Relaxed structures: Mg4La5Ag

One point defect at a time was put into Mg4La5Ag: Mg-on-Ag antisite; Ag interstitial. The perfect cell has 40 atoms. Its lattice was held, and the atoms relaxed.

A neutral Mg-on-Ag antisite in Mg4La5Ag (P4/mmm), 40-atom cell, relaxed in r2SCAN:
{"group": "I4/mmm", "cell": {"a": 7.914, "c": 39.168}, "sites": [["Ag", "2a", 0, 0, 0], ["Ag", "4c", 0, 0.5, 0], ["La", "8f", 0.25, 0.25, 0.25], ["La", "16m", 0.2437, 0.2437, 0.0473], ["La", "16m", 0.2465, 0.2465, 0.3519], ["Mg", "2b", 0, 0, 0.5], ["Mg", "4e", 0, 0, 0.1011], ["Mg", "4e", 0, 0, 0.1982], ["Mg", "4e", 0, 0, 0.3002], ["Mg", "4e", 0, 0, 0.4042], ["Mg", "8g", 0, 0.5, 0.099], ["Mg", "8g", 0, 0.5, 0.1988]]}

A neutral Mg-on-Ag antisite in Mg4La5Ag (P4/mmm), 40-atom cell, relaxed in PBEsol:
{"group": "I4/mmm", "cell": {"a": 7.798, "c": 38.25}, "sites": [["Ag", "2a", 0, 0, 0], ["Ag", "4c", 0, 0.5, 0], ["La", "8f", 0.25, 0.25, 0.25], ["La", "16m", 0.2438, 0.2438, 0.047], ["La", "16m", 0.2473, 0.2473, 0.3518], ["Mg", "2b", 0, 0, 0.5], ["Mg", "4e", 0, 0, 0.1007], ["Mg", "4e", 0, 0, 0.1984], ["Mg", "4e", 0, 0, 0.3003], ["Mg", "4e", 0, 0, 0.4041], ["Mg", "8g", 0, 0.5, 0.0986], ["Mg", "8g", 0, 0.5, 0.199]]}

A neutral Ag interstitial in Mg4La5Ag (P4/mmm), 40-atom cell, relaxed in r2SCAN:
41
Lattice="0 7.9144 0 -7.9144 0 0 3.9572 3.9572 19.5839" pbc="T T T"
La -7.856 0.008 0.038
La -7.856 3.979 0.038
Mg -2.133 5.951 1.845
Mg -2.041 1.993 1.951
Mg -5.914 5.951 2.023
Mg -6.002 1.993 2.13
La -0.219 3.995 3.905
La -0.219 7.907 3.905
La -4.002 3.99 4.018
La -4.002 7.912 4.018
Mg -6.246 1.993 5.768
Mg -6.286 5.951 5.776
Mg -2.034 1.993 6.049
Mg -1.974 5.951 6.093
La -4.341 4.05 7.752
La -4.341 7.851 7.752
La -0.063 3.955 8.143
La -0.063 7.946 8.143
Ag -2.614 1.993 8.916
Ag -2.212 5.951 9.425
Ag -5.642 5.951 9.908
Ag 2.009 9.908 10.094
Ag -0.918 9.908 10.863
La -3.613 3.947 11.545
La -3.613 7.954 11.545
La 0.317 4.389 11.853
La 0.317 7.512 11.853
Mg 2.083 9.908 13.477
Mg -1.633 9.908 13.643
Mg 2.49 5.951 13.819
Mg -2.017 5.951 13.914
La -3.852 3.748 15.653
La 0.204 4.007 15.669
La 0.204 7.894 15.669
La -3.852 8.153 15.653
Mg -2.052 5.951 17.45
Mg 2.205 5.951 17.589
Mg -1.79 9.908 17.644
Mg 1.947 9.908 17.78
La -0.049 4.093 19.561
La -0.049 7.808 19.561

A neutral Ag interstitial in Mg4La5Ag (P4/mmm), 40-atom cell, relaxed in PBEsol:
41
Lattice="0 7.7977 0 -7.7977 0 0 3.8988 3.8988 19.1252" pbc="T T T"
La -7.747 3.924 0.033
La -7.747 7.801 0.033
Mg -2.086 5.863 1.829
Mg -2.027 1.964 1.9
Mg -5.9 1.964 2.048
Mg -5.845 5.863 1.981
La -0.209 3.917 3.81
La -0.209 7.809 3.81
La -3.956 3.929 3.927
La -3.956 7.797 3.927
Mg -6.216 5.863 5.632
Mg -6.156 1.964 5.659
Mg -2.009 1.964 5.912
Mg -1.933 5.863 5.942
La -4.286 4.013 7.555
La -4.286 7.713 7.555
La -0.061 3.897 7.981
La -0.061 7.829 7.981
Ag -2.635 1.964 8.733
Ag -2.191 5.863 9.214
Ag -5.514 5.863 9.714
Ag -5.788 9.762 9.827
Ag -0.861 9.762 10.593
La -3.539 3.879 11.277
La -3.539 7.847 11.277
La 0.297 4.348 11.565
La 0.297 7.378 11.565
Mg 2.043 9.762 13.142
Mg -1.608 9.762 13.341
Mg 2.451 5.863 13.472
Mg -1.983 5.863 13.584
La -3.798 3.706 15.286
La 0.205 3.955 15.296
La 0.205 7.771 15.296
La -3.798 8.019 15.286
Mg -2.005 5.863 17.068
Mg 2.155 5.863 17.19
Mg -1.774 9.762 17.217
Mg 1.929 9.762 17.342
La -0.043 4.006 19.105
La -0.043 7.72 19.105
